Relaxed structures: Cs2AgCrCl6

One point defect at a time was put into Cs2AgCrCl6: Cl vacancy; Cs interstitial. The perfect cell has 30 atoms. Its lattice was held, and the atoms relaxed.

A neutral Cl vacancy in Cs2AgCrCl6 (P-3m1), 30-atom cell, spin-polarized, relaxed in PBE (VASP):
29
Lattice="-3.689 -6.3895 6.6421 7.3779 0 6.6421 -3.689 6.3895 6.6421" pbc="T T T"
Cr -0.013 -0.016 0.083
Ag 0.022 -0.194 3.475
Cl -1.651 0.907 5.32
Cl 1.667 0.96 5.389
Cl 0.056 -2.021 5.468
Cr -0.003 -0.034 6.768
Cl -1.717 -1.018 8.118
Cl -0.07 1.934 8.121
Cs -3.692 2.159 8.102
Cl 1.678 -0.945 8.195
Cl 5.67 -0.854 8.215
Cl -1.997 5.56 8.221
Cs 0.136 -4.253 8.333
Cs 3.571 2.19 8.357
Ag -0.113 0.024 10.101
Cs 3.668 -2.087 11.749
Cl 3.712 4.213 11.749
Cs -3.762 -2.037 12.037
Cl -0.062 -1.948 12.024
Cl 1.672 0.948 12.035
Cs 0.094 4.307 11.993
Cl 1.992 -5.26 12.137
Cl -1.671 1.015 12.109
Cl -5.702 1.145 12.153
Cr 0.014 -0.034 13.434
Cl 1.723 -1.062 14.738
Cl -1.68 -0.975 14.816
Cl 0.079 1.874 14.883
Ag 0.07 -0.057 16.84

A neutral Cs interstitial in Cs2AgCrCl6 (P-3m1), 30-atom cell, spin-polarized, relaxed in PBE (VASP):
31
Lattice="-3.689 -6.3895 6.6421 7.3779 0 6.6421 -3.689 6.3895 6.6421" pbc="T T T"
Ag -0.159 -0.25 3.716
Cl 0.192 -2.513 4.752
Cl -1.384 1.373 5.235
Cl 1.938 1.052 5.86
Cr -0.007 0.149 6.807
Cs 0.461 -4.401 7.389
Cl -1.954 -0.756 7.715
Cl -3.974 -4.041 7.862
Cl 5.54 -0.638 8.194
Cl 1.353 -1.203 8.293
Cs -3.649 2.256 8.353
Cl -2.136 6.071 8.377
Cs 3.709 2.322 8.696
Cl -0.107 2.692 8.752
Ag 0.476 0.559 9.904
Cs -1.603 -2.999 10.104
Cs 3.91 -2.104 11.512
Cl -1.385 0.374 11.776
Cs 0.01 4.398 11.828
Cl 1.921 -5.383 11.856
Cl -5.791 1.089 12.018
Cl 1.989 0.833 12.069
Cl 3.635 4.56 12.31
Cl 0.582 -2.183 12.451
Cs -4.081 -1.893 12.659
Cr 3.532 -6.105 13.437
Cr 0.291 -0.111 13.445
Cl 0.085 2.03 14.503
Cl -1.504 -0.95 14.784
Cl 1.841 -0.748 15.108
Ag -0.045 0.133 16.738
